Relaxed structures: Ru2Ge3

The amount of Mo in Ru2Ge3 was varied, by putting it in place of one Ge atom (5-fold site) in cells of 40 and 20 atoms. In each cell the atoms and the lattice relaxed.

Mo substituting for Ge (5-fold site) in Ru2Ge3 (P-4c2), 4.17% Mo, spin-polarized, relaxed in r2SCAN:
40
Lattice="-5.7364 -5.7364 0 5.7515 -5.7515 0.0165 0.0209 -5.7573 9.3226" pbc="T T T"
Ru 2.869 -8.612 0.019
Ge -4.162 -6.624 0.761
Ge 1.673 -6.587 0.828
Ge -1.698 -4.884 0.861
Ge 4.083 -4.848 0.861
Ru -0.03 -2.87 1.144
Ru 0.018 -8.59 1.16
Ru 0.015 -11.495 2.345
Ge 1.863 -9.646 2.345
Ge 3.852 -7.657 2.345
Ge -1.86 -7.618 2.337
Ru 0.04 -5.719 2.337
Mo 1.94 -3.819 2.337
Ru 2.888 -5.788 3.529
Ru -2.832 -5.74 3.514
Ge 0.874 -7.456 3.813
Ge -4.827 -7.412 3.813
Ge -0.828 -4.085 3.846
Ge -0.866 -9.92 3.913
Ru -2.825 -8.637 4.726
Ru 2.898 -8.641 4.671
Ge -4.155 -10.615 5.405
Ge -1.608 -12.381 5.507
Ge 1.672 -10.631 5.492
Ge -1.576 -6.604 5.453
Ru 0.03 -14.355 5.833
Ru 0.022 -8.613 5.805
Ge 1.914 -13.371 7.005
Ru 0.037 -11.485 7.005
Ge -1.841 -9.625 7.007
Ge 3.896 -9.617 7.008
Ge 1.891 -7.62 6.989
Ru 0.031 -5.742 6.992
Ru -2.834 -11.493 8.192
Ru 2.912 -11.501 8.18
Ge 0.9 -15.595 8.521
Ge -0.825 -13.092 8.543
Ge -0.866 -7.387 8.489
Ge 0.901 -9.934 8.591
Ru 2.879 -8.604 9.27

Mo substituting for Ge (5-fold site) in Ru2Ge3 (P-4c2), 4.17% Mo, spin-polarized, relaxed in PBEsol:
40
Lattice="-5.7162 -5.7162 0 5.7221 -5.7221 0.0091 0.0103 -5.7265 9.2616" pbc="T T T"
Ge -4.133 -6.588 0.766
Ge 1.65 -6.545 0.805
Ge -1.693 -4.871 0.846
Ge 4.067 -4.833 0.831
Ru 0.011 -8.558 1.164
Ru -0.023 -2.871 1.167
Ru -0.005 -11.453 2.323
Ge 1.854 -9.594 2.323
Ge -1.885 -7.611 2.319
Ge 3.82 -7.628 2.323
Ru 0.018 -5.708 2.319
Mo 1.921 -3.805 2.319
Ru -2.832 -5.715 3.473
Ru 2.855 -5.749 3.47
Ge -4.823 -7.375 3.807
Ge 0.854 -7.419 3.792
Ge -0.819 -4.076 3.832
Ge -0.862 -9.859 3.872
Ru 2.878 -8.595 4.639
Ru -2.823 -8.589 4.692
Ge -4.127 -10.577 5.382
Ge 1.656 -10.589 5.444
Ge -1.581 -6.564 5.414
Ge -1.61 -12.314 5.45
Ru 0.017 -14.291 5.807
Ru 0.014 -8.575 5.78
Ge 1.879 -7.586 6.941
Ru 0.022 -5.715 6.948
Ge 1.897 -13.312 6.955
Ru 0.021 -11.43 6.951
Ge -1.85 -9.573 6.959
Ge 3.863 -9.561 6.954
Ru -2.839 -11.438 8.119
Ru 2.884 -11.441 8.101
Ge -0.862 -7.346 8.449
Ge 0.869 -15.518 8.464
Ge -0.828 -13.034 8.485
Ge 0.875 -9.863 8.518
Ru 2.863 -8.559 9.207
Ru 2.863 -14.296 9.269

Mo substituting for Ge (5-fold site) in Ru2Ge3 (P-4c2), 4.17% Mo, spin-polarized, relaxed in HSE06:
40
Lattice="-5.7078 -5.7078 0 5.7216 -5.7216 0.0161 0.02 -5.7277 9.2779" pbc="T T T"
Ru 2.853 -8.568 0.018
Ge -4.131 -6.586 0.766
Ge 1.657 -6.551 0.82
Ge -1.679 -4.861 0.845
Ge 4.08 -4.836 0.833
Ru -0.03 -2.851 1.131
Ru 0.014 -8.553 1.151
Ru 0.014 -11.435 2.334
Ge 1.855 -9.595 2.334
Ge -1.859 -7.587 2.326
Ge 3.837 -7.613 2.334
Ru 0.032 -5.696 2.326
Mo 1.914 -3.814 2.326
Ru 2.877 -5.758 3.52
Ru -2.825 -5.714 3.5
Ge -4.816 -7.355 3.818
Ge 0.867 -7.407 3.806
Ge -0.823 -4.071 3.831
Ge -0.857 -9.859 3.885
Ru 2.881 -8.597 4.649
Ru -2.814 -8.59 4.692
Ge -4.132 -10.565 5.383
Ge -1.565 -6.567 5.42
Ge -1.593 -12.313 5.475
Ge 1.651 -10.577 5.456
Ru 0.028 -14.283 5.804
Ru 0.023 -8.571 5.776
Ge 1.901 -13.303 6.972
Ru 0.034 -11.427 6.973
Ge -1.832 -9.576 6.971
Ge 3.875 -9.568 6.973
Ge 1.88 -7.58 6.958
Ru 0.029 -5.714 6.956
Ru 2.894 -11.442 8.141
Ru -2.823 -11.433 8.153
Ge 0.892 -15.527 8.489
Ge -0.819 -13.021 8.509
Ge 0.891 -9.881 8.546
Ge -0.858 -7.341 8.454
Ru 2.866 -8.562 9.237

Mo substituting for Ge (5-fold site) in Ru2Ge3 (P-4c2), 8.33% Mo, spin-polarized, relaxed in r2SCAN:
20
Lattice="-0.0105 5.7516 -0.0167 -5.7516 0.0105 -0.0167 0.0269 -0.0269 9.3483" pbc="T T T"
Ge -4.138 4.916 0.765
Ge -1.735 0.887 0.872
Ru -0.027 2.893 1.132
Mo -3.845 1.903 2.32
Ge -1.921 3.827 2.32
Ru -0.006 5.743 2.32
Ru -2.856 5.722 3.509
Ge -4.861 4.014 3.768
Ge -0.832 1.611 3.875
Ru -2.826 2.84 4.705
Ge -4.131 0.868 5.432
Ge -1.602 4.871 5.484
Ru -5.73 2.889 5.805
Ru -5.709 0.013 6.994
Ge -1.847 1.869 7.009
Ge -3.853 3.875 6.98
Ru -2.833 -0.008 8.184
Ge -0.851 4.12 8.505
Ge -4.854 1.591 8.557
Ru -2.881 2.896 9.284

Mo substituting for Ge (5-fold site) in Ru2Ge3 (P-4c2), 8.33% Mo, spin-polarized, relaxed in PBEsol:
20
Lattice="0.0028 5.7191 -0.0092 -5.7191 -0.0028 -0.0092 0.0145 -0.0145 9.3056" pbc="T T T"
Ge -1.71 0.875 0.839
Ge -4.101 4.895 0.78
Ru -0.006 2.843 1.165
Mo -3.793 1.916 2.317
Ge -1.908 3.801 2.317
Ru -0.025 5.684 2.317
Ru -2.866 5.703 3.469
Ge -4.834 3.999 3.795
Ge -0.814 1.608 3.854
Ru -2.81 2.83 4.71
Ge -4.094 0.847 5.433
Ge -1.591 4.858 5.449
Ru -5.699 2.856 5.807
Ru -5.694 0.001 6.97
Ge -1.849 1.866 6.981
Ge -3.829 3.845 6.959
Ru -2.838 -0.005 8.134
Ge -4.848 1.601 8.508
Ge -0.836 4.103 8.491
Ru -2.865 2.885 9.23

Mo substituting for Ge (5-fold site) in Ru2Ge3 (P-4c2), 8.33% Mo, spin-polarized, relaxed in HSE06:
20
Lattice="-0.0119 5.7242 -0.0159 -5.7242 0.0119 -0.0159 0.0255 -0.0255 9.2972" pbc="T T T"
Ge -4.118 4.894 0.763
Ge -1.714 0.875 0.856
Ru -0.031 2.883 1.123
Ru -5.716 0.007 2.308
Mo -3.839 1.885 2.308
Ge -1.911 3.812 2.308
Ru -2.84 5.693 3.494
Ge -4.848 4.009 3.761
Ge -0.83 1.605 3.854
Ru -2.817 2.828 4.67
Ge -4.118 0.862 5.398
Ge -1.586 4.851 5.445
Ru -5.703 2.876 5.772
Ge -3.837 3.859 6.944
Ru -5.683 0.014 6.957
Ge -1.839 1.861 6.97
Ru -2.822 -0.005 8.142
Ge -4.836 1.58 8.516
Ge -0.847 4.112 8.469
Ru -2.869 2.881 9.244
